Computed properties of CdHe2SnF6 (Fm-3m)

CdHe2SnF6 was built from CaHe2ZrF6 (Fm-3m) by replacing Zr by Ti, then replacing Ca by Cd, then replacing Ti by Sn.

The geometry is from r2SCAN (our DFT code, 700 eV cutoff) under symmetry constraints. Values from the hybrid HSE06 (our DFT code) and PBEsol (VASP) follow a separate relaxation.

Computing times, on virtual CPUs of a shared AMD EPYC server
Method | k-points | One run
r2SCAN (our DFT code) | 6×6×6 | 32 s on 1 CPU
PBEsol (VASP) | 6×6×6 | not given
mBJ (VASP) | 6×6×6 | not given
DSH (VASP) | 3×3×3 | not given
HSE06 (our DFT code) | 3×3×3 | 47 s on 1 CPU
One run is the wall time to compute the 10-atom cell from scratch, at fixed geometry with those k-points, plus any analysis of its bands, orbitals and charges, which differs between methods. One run of DSH (VASP) leaves out the run for its permittivity. Semilocal runs correct the energies, forces and stresses of HSE06 (our DFT code) for a coarse k-mesh, and a single run's time leaves them out.

The HSE06 k-mesh is coarse, which can put its gap about 0.05 eV off.

The crystal is cubic (Fm-3m). Its primitive cell in POSCAR format:
CdHe2SnF6
1.0
0 4.1833 4.1833
4.1833 0 4.1833
4.1833 4.1833 0
He F Cd Sn
2 6 1 1
Direct
0.25 0.25 0.25
0.75 0.75 0.75
0.7353 0.2647 0.2647
0.2647 0.7353 0.7353
0.2647 0.7353 0.2647
0.7353 0.2647 0.7353
0.2647 0.2647 0.7353
0.7353 0.7353 0.2647
0 0 0
0.5 0.5 0.5

Cd has 6 F at 2.21 Å; Sn has 6 F at 1.97 Å.

Property | r2SCAN | HSE06 | PBEsol
Band gap (eV) | 4.89 | 6.19 | 3.79
Formation energy (eV/atom) | −2.105 | −2.013 | −1.888
Volume per atom (Å³) | 14.64 | 14.83 | 14.77
Mean static permittivity | 5.0 | n/a | 5.4
Bulk modulus (GPa) | n/a | 70 | 73
Harmonic-mean electron mass (m_e) | 0.493 | 0.484 | 0.461

In r2SCAN the gap is direct; the valence edge is mainly F p and Cd d; the conduction edge is mainly Cd s and Sn s. The hybrid DSH in the program VASP disagrees on the band gap, giving 10.27 eV. mBJ in the program VASP disagrees on the harmonic-mean electron mass, giving 0.648 m_e.

At 0 K, r2SCAN finds no imaginary vibration at the zone centre, though PBEsol finds it unstable, with imaginary vibration at the zone centre (down to 28i cm⁻¹).